Relaxed structures: BP

In BP, every P atom was replaced by N, As or Sb. Each began in the structure of BP, and the atoms and the lattice relaxed within its symmetry.

BSb (F-43m), relaxed in r2SCAN (our DFT code):
{"group": "F-43m", "cell": {"a": 5.248}, "sites": [["B", "4a", 0, 0, 0], ["Sb", "4c", 0.25, 0.25, 0.25]]}

BSb (F-43m), relaxed in LDA (VASP):
{"group": "F-43m", "cell": {"a": 5.204}, "sites": [["B", "4a", 0, 0, 0], ["Sb", "4c", 0.25, 0.25, 0.25]]}

BAs (F-43m), held on the lattice of BP, relaxed in LDA (VASP):
{"group": "F-43m", "cell": {"a": 4.499}, "sites": [["As", "4c", 0.25, 0.25, 0.25], ["B", "4a", 0, 0, 0]]}
